Relaxed structures: Ba2AgIn7

In Ba2AgIn7, every Ag atom was replaced by Li, Pd, Cd or Au. Each began in the structure of Ba2AgIn7, and the atoms and the lattice relaxed within its symmetry.

Ba2AgIn7 (P-4m2), relaxed in PBEsol (VASP):
{"group": "P-4m2", "cell": {"a": 4.864, "c": 11.929}, "sites": [["Ag", "1a", 0, 0, 0], ["Ba", "2g", 0, 0.5, 0.2458], ["In", "1b", 0.5, 0.5, 0], ["In", "1c", 0.5, 0.5, 0.5], ["In", "1d", 0, 0, 0.5], ["In", "2g", 0, 0.5, 0.639], ["In", "2g", 0, 0.5, 0.8749]]}

Ba2LiIn7 (P-4m2), relaxed in PBEsol (VASP):
{"group": "P-4m2", "cell": {"a": 4.816, "c": 12.261}, "sites": [["Ba", "2g", 0, 0.5, 0.2525], ["In", "1b", 0.5, 0.5, 0], ["In", "1c", 0.5, 0.5, 0.5], ["In", "1d", 0, 0, 0.5], ["In", "2g", 0, 0.5, 0.6402], ["In", "2g", 0, 0.5, 0.8707], ["Li", "1a", 0, 0, 0]]}

Ba2PdIn7 (P-4m2), unstable to distortion according to a learned potential, relaxed in PBEsol (VASP):
{"group": "P-4m2", "cell": {"a": 4.841, "c": 11.812}, "sites": [["Ba", "2g", 0, 0.5, 0.2406], ["In", "1b", 0.5, 0.5, 0], ["In", "1c", 0.5, 0.5, 0.5], ["In", "1d", 0, 0, 0.5], ["In", "2g", 0, 0.5, 0.642], ["In", "2g", 0, 0.5, 0.882], ["Pd", "1a", 0, 0, 0]]}

Ba2CdIn7 (P-4m2), relaxed in PBEsol (VASP):
{"group": "P-4m2", "cell": {"a": 4.879, "c": 12.088}, "sites": [["Ba", "2g", 0, 0.5, 0.2496], ["Cd", "1a", 0, 0, 0], ["In", "1b", 0.5, 0.5, 0], ["In", "1c", 0.5, 0.5, 0.5], ["In", "1d", 0, 0, 0.5], ["In", "2g", 0, 0.5, 0.6363], ["In", "2g", 0, 0.5, 0.8677]]}

Ba2AuIn7 (P-4m2), unstable to distortion according to a learned potential, relaxed in PBEsol (VASP):
{"group": "P-4m2", "cell": {"a": 4.899, "c": 11.755}, "sites": [["Au", "1a", 0, 0, 0], ["Ba", "2g", 0, 0.5, 0.2405], ["In", "1b", 0.5, 0.5, 0], ["In", "1c", 0.5, 0.5, 0.5], ["In", "1d", 0, 0, 0.5], ["In", "2g", 0, 0.5, 0.6391], ["In", "2g", 0, 0.5, 0.8784]]}
